Relaxed structures: Zr

The outermost plane of Zr on both faces of a (0001) film of Zr was replaced by Sc, Ti or Nb. The film has 5 atoms in its cell. They relaxed, at the in-plane lattice that an earlier step gave it.

A (0001) film of Zr, about 13 Å thick, relaxed in PBEsol (Quantum ESPRESSO):
5
Lattice="3.1813 0 0 -1.5907 2.7551 0 0 0 23.2381" pbc="T T F"
Zr 1.591 0.918 6.616
Zr 0 1.837 9.009
Zr 1.591 0.918 11.619
Zr 0 1.837 14.229
Zr 1.591 0.918 16.622

A (0001) film of Zr, about 13 Å thick, with Sc for the outermost Zr, relaxed in PBEsol (Quantum ESPRESSO):
5
Lattice="3.1813 0 0 -1.5907 2.7551 0 0 0 23.0064" pbc="T T F"
Sc 1.591 0.918 6.472
Zr 0 1.837 8.939
Zr 1.591 0.918 11.503
Zr 0 1.837 14.068
Sc 1.591 0.918 16.534

A (0001) film of Zr, about 13 Å thick, with Ti for the outermost Zr, spin-polarized, relaxed in PBEsol (Quantum ESPRESSO):
5
Lattice="3.1813 0 0 -1.5907 2.7551 0 0 0 23.0064" pbc="T T F"
Ti 1.591 0.918 6.657
Zr 0 1.837 8.877
Zr 1.591 0.918 11.503
Zr 0 1.837 14.13
Ti 1.591 0.918 16.349

A (0001) film of Zr, about 13 Å thick, with Nb for the outermost Zr, relaxed in PBEsol (Quantum ESPRESSO):
5
Lattice="3.1813 0 0 -1.5907 2.7551 0 0 0 23.0064" pbc="T T F"
Nb 1.591 0.918 6.63
Zr 0 1.837 8.899
Zr 1.591 0.918 11.503
Zr 0 1.837 14.107
Nb 1.591 0.918 16.376
